Relaxed structures: SrRuO3

In SrRuO3, one O atom in 24 (6-fold site) was replaced by Si or Ge. All runs used one cell of 40 atoms, in which the atoms and the lattice relaxed.

Si substituting for O (6-fold site) in SrRuO3 (I4/mcm), 1 in 24, spin-polarized, relaxed in r2SCAN:
{"group": "I422", "cell": {"a": 7.83, "c": 16.387}, "sites": [["O", "2b", 0, 0, 0.5], ["O", "4c", 0, 0.5, 0], ["O", "4d", 0, 0.5, 0.25], ["O", "4e", 0, 0, 0.2562], ["O", "16k", 0.0446, 0.2486, 0.3769], ["O", "16k", 0.0498, 0.2554, 0.8681], ["Ru", "4e", 0, 0, 0.1254], ["Ru", "4e", 0, 0, 0.373], ["Ru", "8f", 0, 0.5, 0.1264], ["Si", "2a", 0, 0, 0], ["Sr", "8g", 0.2313, 0.2313, 0.5], ["Sr", "8j", 0.2437, 0.2563, 0.25]]}

Si substituting for O (6-fold site) in SrRuO3 (I4/mcm), 1 in 24, spin-polarized, relaxed in PBEsol:
{"group": "I422", "cell": {"a": 7.774, "c": 16.294}, "sites": [["O", "2b", 0, 0, 0.5], ["O", "4c", 0, 0.5, 0], ["O", "4d", 0, 0.5, 0.25], ["O", "4e", 0, 0, 0.2561], ["O", "16k", 0.0462, 0.2496, 0.3772], ["O", "16k", 0.052, 0.2542, 0.8677], ["Ru", "4e", 0, 0, 0.1268], ["Ru", "4e", 0, 0, 0.3739], ["Ru", "8f", 0, 0.5, 0.1263], ["Si", "2a", 0, 0, 0], ["Sr", "8g", 0.2318, 0.2318, 0.5], ["Sr", "8j", 0.2428, 0.2572, 0.25]]}

Si substituting for O (6-fold site) in SrRuO3 (I4/mcm), 1 in 24, spin-polarized, relaxed in HSE06:
{"group": "I422", "cell": {"a": 7.8, "c": 16.366}, "sites": [["O", "2b", 0, 0, 0.5], ["O", "4c", 0, 0.5, 0], ["O", "4d", 0, 0.5, 0.25], ["O", "4e", 0, 0, 0.2569], ["O", "16k", 0.0442, 0.249, 0.3768], ["O", "16k", 0.0481, 0.254, 0.8696], ["Ru", "4e", 0, 0, 0.125], ["Ru", "4e", 0, 0, 0.3717], ["Ru", "8f", 0, 0.5, 0.1261], ["Si", "2a", 0, 0, 0], ["Sr", "8g", 0.2287, 0.2287, 0.5], ["Sr", "8j", 0.2438, 0.2562, 0.25]]}

Ge substituting for O (6-fold site) in SrRuO3 (I4/mcm), 1 in 24, spin-polarized, relaxed in r2SCAN:
{"group": "I422", "cell": {"a": 7.829, "c": 16.456}, "sites": [["Ge", "2a", 0, 0, 0], ["O", "2b", 0, 0, 0.5], ["O", "4c", 0, 0.5, 0], ["O", "4d", 0, 0.5, 0.25], ["O", "4e", 0, 0, 0.2565], ["O", "16k", 0.0451, 0.2488, 0.377], ["O", "16k", 0.0503, 0.2558, 0.8676], ["Ru", "4e", 0, 0, 0.1295], ["Ru", "4e", 0, 0, 0.3734], ["Ru", "8f", 0, 0.5, 0.1266], ["Sr", "8g", 0.2306, 0.2306, 0.5], ["Sr", "8j", 0.2434, 0.2566, 0.25]]}

Ge substituting for O (6-fold site) in SrRuO3 (I4/mcm), 1 in 24, spin-polarized, relaxed in PBEsol:
{"group": "I422", "cell": {"a": 7.773, "c": 16.359}, "sites": [["Ge", "2a", 0, 0, 0], ["O", "2b", 0, 0, 0.5], ["O", "4c", 0, 0.5, 0], ["O", "4d", 0, 0.5, 0.25], ["O", "4e", 0, 0, 0.2565], ["O", "16k", 0.0463, 0.2498, 0.3772], ["O", "16k", 0.0525, 0.2544, 0.8673], ["Ru", "4e", 0, 0, 0.131], ["Ru", "4e", 0, 0, 0.3742], ["Ru", "8f", 0, 0.5, 0.1264], ["Sr", "8g", 0.2309, 0.2309, 0.5], ["Sr", "8j", 0.2423, 0.2577, 0.25]]}

Ge substituting for O (6-fold site) in SrRuO3 (I4/mcm), 1 in 24, spin-polarized, relaxed in HSE06:
{"group": "I422", "cell": {"a": 7.803, "c": 16.435}, "sites": [["Ge", "2a", 0, 0, 0], ["O", "2b", 0, 0, 0.5], ["O", "4c", 0, 0.5, 0], ["O", "4d", 0, 0.5, 0.25], ["O", "4e", 0, 0, 0.2576], ["O", "16k", 0.0447, 0.249, 0.377], ["O", "16k", 0.0487, 0.2545, 0.8689], ["Ru", "4e", 0, 0, 0.1289], ["Ru", "4e", 0, 0, 0.3721], ["Ru", "8f", 0, 0.5, 0.1263], ["Sr", "8g", 0.2279, 0.2279, 0.5], ["Sr", "8j", 0.2433, 0.2567, 0.25]]}
